Relaxed structures: Na2HgSn

One point defect at a time was put into Na2HgSn: Sn vacancy; Hg vacancy. The perfect cell has 32 atoms. Its lattice was held, and the atoms relaxed.

A neutral Sn vacancy in Na2HgSn (F-43m), 32-atom cell, relaxed in PBEsol (VASP):
{"group": "F-43m", "cell": {"a": 14.403}, "sites": [["Hg", "16e", 0.1266, 0.1266, 0.3734], ["Hg", "16e", 0.1274, 0.1274, 0.8726], ["Na", "4c", 0.25, 0.25, 0.25], ["Na", "4d", 0.25, 0.25, 0.75], ["Na", "16e", 0.1003, 0.1003, 0.1003], ["Na", "16e", 0.1279, 0.1279, 0.6279], ["Na", "24f", 0, 0, 0.26], ["Sn", "4b", 0, 0, 0.5], ["Sn", "24g", 0.0052, 0.25, 0.25]]}

A neutral Hg vacancy in Na2HgSn (F-43m), 32-atom cell, relaxed in PBEsol (VASP):
{"group": "F-43m", "cell": {"a": 14.403}, "sites": [["Hg", "4b", 0, 0, 0.5], ["Hg", "24g", 0.0001, 0.25, 0.75], ["Na", "4c", 0.25, 0.25, 0.25], ["Na", "4d", 0.25, 0.25, 0.75], ["Na", "16e", 0.1118, 0.1118, 0.8882], ["Na", "16e", 0.1272, 0.1272, 0.3728], ["Na", "24f", 0, 0, 0.2548], ["Sn", "16e", 0.1255, 0.1255, 0.1255], ["Sn", "16e", 0.126, 0.126, 0.626]]}
